Orthorhombic MgLaY from first principles

The starting structure is a calculated one from the Alexandria database (agm005617651).

How was it computed?
We optimised the atoms and lattice with plane-wave r2SCAN in our DFT code, keeping the symmetry. For comparison we relaxed it with PBEsol (our DFT code).

Computing times, on virtual CPUs of a shared Intel Xeon server
Method | k-points | One run
r2SCAN (our DFT code) | 8×8×7 | 2.4 min on 1 CPU
PBEsol (our DFT code) | 8×8×7 | 92 s on 1 CPU
r2SCAN-L (VASP) | 8×8×7 | not given
HSE06 (our DFT code) | 7×7×6 | 1.8 min on 6 CPUs
HSE03+SOC (our DFT code) | 7×7×6 | 6.4 min on 16 CPUs
One run is the wall time to compute the 6-atom cell from scratch, at fixed geometry with those k-points, plus any analysis of its bands, orbitals and charges, which differs between methods.

The plasma energy is the unscreened one, from the bands' slopes on the Fermi surface, which was sampled on a fine grid of its own, and not on the k-mesh. It is not the plasmon's energy, which is shifted by transitions between bands. Among metals that have been measured, Drude fits to optical data mostly come within 10% of such values for simple and noble metals. They are up to about 40% lower for transition metals and their compounds, and lower still for strongly correlated ones. The mean over directions is a root mean square. The resistivity is only the part that phonons cause in a perfect, ordered crystal, by the Boltzmann equation with harmonic phonons and no thermal expansion. In tests, half of 74 compounds measured 1.1 to 2 times r2SCAN's value, or 1.2 to 2.1 times PBEsol's, in part from their defects. A quarter measured more, carbides often several times as much, and a few about a third less than was computed. With a mean free path under about 3 nm a real metal's resistivity begins to saturate. That is left out, and may be why PBEsol puts titanium's and vanadium's about 25% high. Vanadium's is 60% high in r2SCAN, which makes its coupling too strong. The mean over directions is the inverse of the mean conductivity, and is near a polycrystal's value.

What does the calculation predict?
Property | Method and value
Formation energy (eV/atom) | r2SCAN gives −0.070, PBEsol gives −0.046
Volume per atom (Å³) | r2SCAN gives 31.34, PBEsol gives 29.67
Resistivity from phonons at 300 K (mean over directions), in μΩ cm | r2SCAN gives 97.9, PBEsol gives 91.7
Drude plasma energy (mean over directions), in eV | r2SCAN gives 2.78, PBEsol gives 2.98

It has no band gap in r2SCAN, and the states at the Fermi level are mainly Y d and La d. It has none in HSE06 or HSE03+SOC either.

What is known of its stability?
At 0 K, r2SCAN finds no imaginary vibration in a supercell of 48 atoms.

Where are the atoms?
The crystal is orthorhombic (Cmcm). Its primitive cell in fractional coordinates:
a, b, c = 6.885, 6.885, 5.454 Å; α, β, γ = 90°, 90°, 133.34°
Mg 0.2487 0.7513 0.25
Mg 0.7513 0.2487 0.75
Y 0.6012 0.3988 0.25
Y 0.3988 0.6012 0.75
La 0.9133 0.0867 0.25
La 0.0867 0.9133 0.75